WTiMo2Se8 (Pmm2)

WTiMo2Se8 was derived from WTiMo2Te8 (Pmm2; itself made from MoTe2 by substitution) by replacing Te by Se.

VASP relaxed the cell in rev-vdW-DF2, with PBE PAW potentials (Ti_sv, Se, Mo_sv, W_sv), a 450 eV cutoff, Gaussian smearing of 0.1 eV. That geometry also served for r2SCAN+rVV10 (VASP).

Computing times, on virtual CPUs of a shared server
Method | k-points | One run
rev-vdW-DF2 (VASP) | 10×3×6 | 2.6 min on 8 CPUs
r2SCAN+rVV10 (VASP) | 10×3×6 | 7.4 min on 8 CPUs
One run is the wall time to compute the 12-atom cell from scratch, at fixed geometry with those k-points, plus any analysis of its bands, orbitals and charges, which differs between methods.

The density of states is a broadened average over interpolated bands, and can be 20% or more from the value at the Fermi level itself.

Property | rev-vdW-DF2 | r2SCAN+rVV10
Formation energy (eV/atom) | −0.704 | n/a
Volume per atom (Å³) | 20.73 | n/a
Density of states within 0.4 eV of E_F (states/eV per atom) | 0.36 | 0.30

It has no band gap in rev-vdW-DF2, and the states at the Fermi level are mainly Mo d, Se p and Ti d.

The crystal is orthorhombic (Pmm2). Its primitive cell in JSON:
{"lattice_angstrom": [[3.3306, 0.0, 0.0], [0.0, 12.8697, 0.0], [0.0, 0.0, 5.8037]], "species": ["Ti", "Mo", "Mo", "Se", "Se", "Se", "Se", "Se", "Se", "Se", "Se", "W"], "fractional": [[0.0, 0.5, 0.1774], [0.0, 0.0, 0.8331], [0.5, 0.5, 0.6619], [0.5, 0.3691, 0.3314], [0.0, 0.8706, 0.167], [0.0, 0.1294, 0.167], [0.5, 0.6309, 0.3314], [0.0, 0.3725, 0.8309], [0.5, 0.8704, 0.667], [0.5, 0.1296, 0.667], [0.0, 0.6275, 0.8309], [0.5, 0.0, 0.3351]]}